Computed properties of CuInBi (I4mm)

This crystal was derived from CuInSn (I4mm; itself made from In by substitution) by replacing Sn by Bi.

How was it computed?
rev-vdW-DF2: plane-wave DFT (VASP), gave the structure

Computing times, on virtual CPUs of a shared server
Method | k-points | One run
rev-vdW-DF2 (VASP) | 12×12×12 | 2.3 min on 1 CPU
One run is the wall time to compute the 3-atom cell from scratch, at fixed geometry with those k-points, plus any analysis of its bands, orbitals and charges, which differs between methods.

A machine-learned potential finds that this structure, once disturbed, distorts and gains at least 68 meV per atom. The density of states is a broadened average over interpolated bands, and can be 20% or more from the value at the Fermi level itself. The Fermi velocity is from interpolated bands, which at times puts it 10 to 20% too low.

What does the calculation predict?
Property | rev-vdW-DF2
Formation energy (eV/atom) | 0.164
Volume per atom (Å³) | 22.99
Density of states at E_F (states/eV per atom) | 0.42
Mean Fermi velocity (10⁵ m/s) | 8.5

It has no band gap in rev-vdW-DF2.

What is known of its stability?
In rev-vdW-DF2 it is unstable against its elements.

Where are the atoms?
{"space_group": "I4mm (No. 107)", "abc_angstrom": [3.265, 3.265, 12.938], "angles": [90, 90, 90], "sites": [["Cu", "2a", 0, 0, 0.0039], ["In", "2a", 0, 0, 0.6364], ["Bi", "2a", 0, 0, 0.3598]]}